Li4AgCl5 (Immm)

Li4AgCl5 was modelled from Na4AgCl5 (Immm) by replacing Na by Li.

We optimised the atoms and lattice with plane-wave PBE in VASP, keeping the symmetry. For comparison we relaxed it with the machine-learned potential PET-OMat-S.

Computing times, on virtual CPUs of a shared server
Method | k-points | One run
PBE (VASP) | 8×8×8 | 4.5 min on 2 CPUs
PET-OMat-S | n/a | under 1 s on 1 CPU
One run is the wall time to compute the 10-atom cell from scratch, at fixed geometry with those k-points, plus any analysis of its bands, orbitals and charges, which differs between methods.

In PBE, the valence edge lies off the points of symmetry and was only roughly located, which at times puts the hole mass 10% or more off.

Property | PBE | PET-OMat-S
Band gap (eV) | 2.80 | n/a
Formation energy (eV/atom) | −1.548 | −1.670
Volume per atom (Å³) | 18.35 | 18.35
Bulk modulus (GPa) | n/a | 33
Harmonic-mean electron mass (m_e) | 0.580 | n/a
Harmonic-mean hole mass (m_e) | 1.54 | n/a

In PBE the gap is indirect; the valence edge is mainly Ag d and Cl p; the conduction edge is mainly Ag s and Cl s.

At 0 K, PET-OMat-S finds a vibration that is very soft or unstable.

{"space_group": "Immm (No. 71)", "abc_angstrom": [3.699, 5.277, 18.807], "angles": [90, 90, 90], "sites": [["Li", "4i", 0, 0, 0.3947], ["Li", "4i", 0, 0, 0.2034], ["Cl", "4j", 0, 0.5, 0.1993], ["Cl", "4j", 0.5, 0, 0.1118], ["Cl", "2d", 0, 0.5, 0], ["Ag", "2a", 0, 0, 0]]}

Li has 6 Cl at 2.53 to 2.71 Å; Ag has 6 Cl at 2.64 to 2.80 Å.